InSb2O4Br (P4/mmm)

The starting structure is a calculated one, made by putting other elements into a structure from the Materials Project or the Crystallography Open Database and relaxing it with the learned potential PET-OMat.

Method
The geometry is from r2SCAN (our DFT code, 500 eV cutoff) under symmetry constraints. Values from the hybrid HSE06 (our DFT code) and PBEsol (our DFT code) follow a separate relaxation.

Computing times, on virtual CPUs of a shared AMD EPYC server
Method | k-points | One run
r2SCAN (our DFT code) | 10×10×4 | 44 s on 1 CPU
r2SCAN (VASP) | 10×10×4 | not given
PBEsol (our DFT code) | 10×10×4 | 28 s on 1 CPU
r2SCAN+D4 (VASP) | 10×10×4 | not given
r2SCANh (our DFT code) | 4×4×2 | 46 s on 1 CPU
HSE06 (our DFT code) | 10×10×4 | 43 s on 6 CPUs
One run is the wall time to compute the 8-atom cell from scratch, at fixed geometry with those k-points, plus any analysis of its bands, orbitals and charges, which differs between methods. Semilocal runs correct the energies, forces and stresses of r2SCANh (our DFT code) for a coarse k-mesh, and a single run's time leaves them out.

Spin-orbit coupling is left out of the properties listed below, though the crystal holds Sb. The formation energy's elemental references include the Br2 molecule.

Properties
Property | Method and value
Band gap (eV) | r2SCAN gives 1.38, HSE06 gives 1.85, PBEsol gives 0.82
Formation energy (eV/atom) | r2SCAN gives −1.454, HSE06 gives −1.279, PBEsol gives −1.376
Volume per atom (Å³) | r2SCAN gives 15.84, HSE06 gives 15.71, PBEsol gives 15.50
Bulk modulus (GPa) | HSE06 gives 83, PBEsol gives 82

In r2SCAN the gap is indirect; the valence edge is mainly Br p, O p and Sb s; the conduction edge is mainly Sb p.

Stability
At 0 K, r2SCAN finds no imaginary vibration at the zone centre, though the machine-learned potential MACE-MPA-0 finds it unstable, with imaginary vibration in a supercell of 32 atoms (down to 86i cm⁻¹).

Structure
The crystal is tetragonal (P4/mmm). Its primitive cell in JSON:
{"lattice_angstrom": [[3.7365, 0.0, 0.0], [0.0, 3.7365, 0.0], [0.0, 0.0, 9.0772]], "species": ["O", "O", "O", "O", "Br", "In", "Sb", "Sb"], "fractional": [[0.0, 0.5, 0.1473], [0.0, 0.5, 0.8527], [0.5, 0.0, 0.1473], [0.5, 0.0, 0.8527], [0.0, 0.0, 0.5], [0.0, 0.0, 0.0], [0.5, 0.5, 0.2646], [0.5, 0.5, 0.7354]]}